Relaxed structures: Pb4SiGe3

Biaxial strain was applied to Pb4SiGe3 in the (10-10) plane. Positive strain is tensile. Indices refer to the conventional cell of the ordered crystal (P3m1). The atoms and the rest of the lattice relaxed, so that the only stress is the imposed one.

Pb4SiGe3 (P3m1), relaxed in optB88-vdW (VASP):
{"group": "P3m1", "cell": {"a": 4.517, "c": 14.925}, "sites": [["Ge", "1a", 0, 0, 0.826], ["Ge", "1b", "1/3", "2/3", 0.4138], ["Ge", "1c", "2/3", "1/3", 0.1603], ["Pb", "1b", "1/3", "2/3", 0.0959], ["Pb", "1b", "1/3", "2/3", 0.5995], ["Pb", "1b", "1/3", "2/3", 0.8935], ["Pb", "1c", "2/3", "1/3", 0.3494], ["Si", "1a", 0, 0, 0.6615]]}

Pb4SiGe3 (P3m1), relaxed in AM05 (SIESTA):
{"group": "P3m1", "cell": {"a": 4.471, "c": 14.725}, "sites": [["Ge", "1a", 0, 0, 0.8263], ["Ge", "1b", "1/3", "2/3", 0.4136], ["Ge", "1c", "2/3", "1/3", 0.1605], ["Pb", "1b", "1/3", "2/3", 0.0967], ["Pb", "1b", "1/3", "2/3", 0.6], ["Pb", "1b", "1/3", "2/3", 0.8926], ["Pb", "1c", "2/3", "1/3", 0.3496], ["Si", "1a", 0, 0, 0.6607]]}

Pb4SiGe3 (P3m1), -0.75% biaxial strain in the (10-10) plane, relaxed in r2SCAN (our DFT code):
{"group": "Cm", "cell": {"a": 7.738, "b": 4.412, "c": 14.541, "beta": 90.04}, "sites": [["Ge", "2a", 0.0021, 0, 0.1734], ["Ge", "2a", 0.1643, 0.5, 0.8395], ["Ge", "2a", 0.3338, 0, 0.5869], ["Pb", "2a", 0.1657, 0.5, 0.6503], ["Pb", "2a", 0.3326, 0, 0.9028], ["Pb", "2a", 0.3332, 0, 0.4003], ["Pb", "2a", 0.3337, 0, 0.1074], ["Si", "2a", 0.0013, 0, 0.3395]]}

Pb4SiGe3 (P3m1), -0.75% biaxial strain in the (10-10) plane, relaxed in PBEsol (our DFT code):
{"group": "Cm", "cell": {"a": 7.709, "b": 4.393, "c": 14.5, "beta": 90.02}, "sites": [["Ge", "2a", 0.0022, 0, 0.1734], ["Ge", "2a", 0.1641, 0.5, 0.8395], ["Ge", "2a", 0.3337, 0, 0.5867], ["Pb", "2a", 0.1654, 0.5, 0.6504], ["Pb", "2a", 0.3325, 0, 0.903], ["Pb", "2a", 0.3333, 0, 0.4002], ["Pb", "2a", 0.3338, 0, 0.1071], ["Si", "2a", 0.0015, 0, 0.3396]]}

Pb4SiGe3 (P3m1), -0.75% biaxial strain in the (10-10) plane, relaxed in HSE06 (our DFT code):
{"group": "Cm", "cell": {"a": 7.73, "b": 4.41, "c": 14.458, "beta": 90.01}, "sites": [["Ge", "2a", 0.0019, 0, 0.1723], ["Ge", "2a", 0.1645, 0.5, 0.84], ["Ge", "2a", 0.3334, 0, 0.5875], ["Pb", "2a", 0.1653, 0.5, 0.6503], ["Pb", "2a", 0.3326, 0, 0.9028], ["Pb", "2a", 0.3335, 0, 0.3998], ["Pb", "2a", 0.3337, 0, 0.1073], ["Si", "2a", 0.0016, 0, 0.34]]}

Pb4SiGe3 (P3m1), -0.75% biaxial strain in the (10-10) plane, relaxed in AM05 (SIESTA):
{"group": "Cm", "cell": {"a": 7.784, "b": 4.438, "c": 14.614, "beta": 90.04}, "sites": [["Ge", "2a", 0.002, 0, 0.1733], ["Ge", "2a", 0.1643, 0.5, 0.8397], ["Ge", "2a", 0.3339, 0, 0.5868], ["Pb", "2a", 0.1657, 0.5, 0.6503], ["Pb", "2a", 0.3327, 0, 0.903], ["Pb", "2a", 0.3331, 0, 0.3998], ["Pb", "2a", 0.3336, 0, 0.1075], ["Si", "2a", 0.0013, 0, 0.3396]]}

Pb4SiGe3 (P3m1), -1.5% biaxial strain in the (10-10) plane, relaxed in r2SCAN (our DFT code):
{"group": "Cm", "cell": {"a": 7.777, "b": 4.379, "c": 14.431, "beta": 90.06}, "sites": [["Ge", "2a", 0.0044, 0, 0.1729], ["Ge", "2a", 0.1618, 0.5, 0.8398], ["Ge", "2a", 0.334, 0, 0.5873], ["Pb", "2a", 0.1644, 0.5, 0.6501], ["Pb", "2a", 0.3317, 0, 0.9026], ["Pb", "2a", 0.3333, 0, 0.4001], ["Pb", "2a", 0.3342, 0, 0.1074], ["Si", "2a", 0.0029, 0, 0.3398]]}

Pb4SiGe3 (P3m1), -1.5% biaxial strain in the (10-10) plane, relaxed in PBEsol (our DFT code):
{"group": "Cm", "cell": {"a": 7.753, "b": 4.36, "c": 14.391, "beta": 90.05}, "sites": [["Ge", "2a", 0.0048, 0, 0.1729], ["Ge", "2a", 0.1613, 0.5, 0.8398], ["Ge", "2a", 0.3342, 0, 0.5871], ["Pb", "2a", 0.1643, 0.5, 0.6502], ["Pb", "2a", 0.3314, 0, 0.9028], ["Pb", "2a", 0.3332, 0, 0.4], ["Pb", "2a", 0.3345, 0, 0.1073], ["Si", "2a", 0.003, 0, 0.34]]}

Pb4SiGe3 (P3m1), -1.5% biaxial strain in the (10-10) plane, relaxed in HSE06 (our DFT code):
{"group": "Cm", "cell": {"a": 7.766, "b": 4.377, "c": 14.349, "beta": 90.01}, "sites": [["Ge", "2a", 0.0038, 0, 0.1719], ["Ge", "2a", 0.1624, 0.5, 0.8403], ["Ge", "2a", 0.3336, 0, 0.5878], ["Pb", "2a", 0.1639, 0.5, 0.6501], ["Pb", "2a", 0.332, 0, 0.9025], ["Pb", "2a", 0.3338, 0, 0.3997], ["Pb", "2a", 0.3339, 0, 0.1074], ["Si", "2a", 0.0033, 0, 0.3403]]}

Pb4SiGe3 (P3m1), -1.5% biaxial strain in the (10-10) plane, relaxed in AM05 (SIESTA):
{"group": "Cm", "cell": {"a": 7.825, "b": 4.404, "c": 14.504, "beta": 90.06}, "sites": [["Ge", "2a", 0.0042, 0, 0.1728], ["Ge", "2a", 0.162, 0.5, 0.84], ["Ge", "2a", 0.3342, 0, 0.5872], ["Pb", "2a", 0.1644, 0.5, 0.6501], ["Pb", "2a", 0.332, 0, 0.9028], ["Pb", "2a", 0.3331, 0, 0.3996], ["Pb", "2a", 0.334, 0, 0.1076], ["Si", "2a", 0.0027, 0, 0.3399]]}

Pb4SiGe3 (P3m1), -2.25% biaxial strain in the (10-10) plane, relaxed in r2SCAN (our DFT code):
{"group": "Cm", "cell": {"a": 7.815, "b": 4.345, "c": 14.321, "beta": 90.06}, "sites": [["Ge", "2a", 0.0067, 0, 0.1725], ["Ge", "2a", 0.1592, 0.5, 0.8401], ["Ge", "2a", 0.3343, 0, 0.5877], ["Pb", "2a", 0.1631, 0.5, 0.6499], ["Pb", "2a", 0.3305, 0, 0.9023], ["Pb", "2a", 0.3335, 0, 0.3999], ["Pb", "2a", 0.335, 0, 0.1075], ["Si", "2a", 0.0046, 0, 0.3401]]}

Pb4SiGe3 (P3m1), -2.25% biaxial strain in the (10-10) plane, relaxed in PBEsol (our DFT code):
{"group": "Cm", "cell": {"a": 7.801, "b": 4.327, "c": 14.281, "beta": 90.08}, "sites": [["Ge", "2a", 0.0084, 0, 0.1724], ["Ge", "2a", 0.1572, 0.5, 0.8402], ["Ge", "2a", 0.3349, 0, 0.5875], ["Pb", "2a", 0.1632, 0.5, 0.6499], ["Pb", "2a", 0.3291, 0, 0.9025], ["Pb", "2a", 0.333, 0, 0.3996], ["Pb", "2a", 0.3363, 0, 0.1075], ["Si", "2a", 0.0045, 0, 0.3403]]}

Pb4SiGe3 (P3m1), -2.25% biaxial strain in the (10-10) plane, relaxed in optB88-vdW (VASP):
{"group": "Cm", "cell": {"a": 7.967, "b": 4.416, "c": 14.59, "beta": 90.06}, "sites": [["Ge", "2a", 0.0078, 0, 0.1726], ["Ge", "2a", 0.1575, 0.5, 0.8406], ["Ge", "2a", 0.335, 0, 0.5873], ["Pb", "2a", 0.1631, 0.5, 0.6501], ["Pb", "2a", 0.3296, 0, 0.9033], ["Pb", "2a", 0.3333, 0, 0.3997], ["Pb", "2a", 0.3356, 0, 0.1069], ["Si", "2a", 0.0048, 0, 0.3395]]}

Pb4SiGe3 (P3m1), -2.25% biaxial strain in the (10-10) plane, relaxed in HSE06 (our DFT code):
{"group": "Cm", "cell": {"a": 7.802, "b": 4.344, "c": 14.24, "beta": 90.0}, "sites": [["Ge", "2a", 0.0057, 0, 0.1715], ["Ge", "2a", 0.1602, 0.5, 0.8405], ["Ge", "2a", 0.3338, 0, 0.5882], ["Pb", "2a", 0.1626, 0.5, 0.6499], ["Pb", "2a", 0.3312, 0, 0.9022], ["Pb", "2a", 0.3339, 0, 0.3995], ["Pb", "2a", 0.3343, 0, 0.1074], ["Si", "2a", 0.0049, 0, 0.3406]]}

Pb4SiGe3 (P3m1), -2.25% biaxial strain in the (10-10) plane, relaxed in AM05 (SIESTA):
{"group": "Cm", "cell": {"a": 7.867, "b": 4.371, "c": 14.394, "beta": 90.07}, "sites": [["Ge", "2a", 0.0065, 0, 0.1724], ["Ge", "2a", 0.1592, 0.5, 0.8403], ["Ge", "2a", 0.3345, 0, 0.5875], ["Pb", "2a", 0.1632, 0.5, 0.6498], ["Pb", "2a", 0.3307, 0, 0.9025], ["Pb", "2a", 0.3333, 0, 0.3993], ["Pb", "2a", 0.3346, 0, 0.1078], ["Si", "2a", 0.0045, 0, 0.3403]]}

Pb4SiGe3 (P3m1), -2.25% biaxial strain in the (10-10) plane, other dimensions held, relaxed in r2SCAN (our DFT code):
{"group": "Cm", "cell": {"a": 7.7, "b": 4.345, "c": 14.321, "beta": 90.0}, "sites": [["Ge", "2a", 0.0044, 0, 0.1727], ["Ge", "2a", 0.1618, 0.5, 0.8398], ["Ge", "2a", 0.3341, 0, 0.5874], ["Pb", "2a", 0.1646, 0.5, 0.6503], ["Pb", "2a", 0.3314, 0, 0.9027], ["Pb", "2a", 0.3332, 0, 0.4001], ["Pb", "2a", 0.3345, 0, 0.1072], ["Si", "2a", 0.0027, 0, 0.3399]]}

Pb4SiGe3 (P3m1), -2.25% biaxial strain in the (10-10) plane, other dimensions held, relaxed in PBEsol (our DFT code):
{"group": "Cm", "cell": {"a": 7.667, "b": 4.327, "c": 14.281, "beta": 90.0}, "sites": [["Ge", "2a", 0.0047, 0, 0.1728], ["Ge", "2a", 0.1615, 0.5, 0.8397], ["Ge", "2a", 0.3343, 0, 0.5871], ["Pb", "2a", 0.1646, 0.5, 0.6504], ["Pb", "2a", 0.3312, 0, 0.9029], ["Pb", "2a", 0.333, 0, 0.4], ["Pb", "2a", 0.3349, 0, 0.107], ["Si", "2a", 0.0025, 0, 0.3401]]}

Pb4SiGe3 (P3m1), -2.25% biaxial strain in the (10-10) plane, other dimensions held, relaxed in HSE06 (our DFT code):
{"group": "Cm", "cell": {"a": 7.697, "b": 4.344, "c": 14.24, "beta": 90.0}, "sites": [["Ge", "2a", 0.0037, 0, 0.1718], ["Ge", "2a", 0.1625, 0.5, 0.8403], ["Ge", "2a", 0.3337, 0, 0.5879], ["Pb", "2a", 0.1641, 0.5, 0.6502], ["Pb", "2a", 0.332, 0, 0.9026], ["Pb", "2a", 0.3336, 0, 0.3997], ["Pb", "2a", 0.3339, 0, 0.1072], ["Si", "2a", 0.0031, 0, 0.3404]]}

Pb4SiGe3 (P3m1), -2.25% biaxial strain in the (10-10) plane, other dimensions held, relaxed in AM05 (SIESTA):
{"group": "Cm", "cell": {"a": 7.744, "b": 4.371, "c": 14.394, "beta": 90.0}, "sites": [["Ge", "2a", 0.0041, 0, 0.1727], ["Ge", "2a", 0.162, 0.5, 0.84], ["Ge", "2a", 0.3344, 0, 0.5871], ["Pb", "2a", 0.1648, 0.5, 0.6502], ["Pb", "2a", 0.3317, 0, 0.9029], ["Pb", "2a", 0.3329, 0, 0.3996], ["Pb", "2a", 0.3343, 0, 0.1074], ["Si", "2a", 0.0024, 0, 0.3401]]}
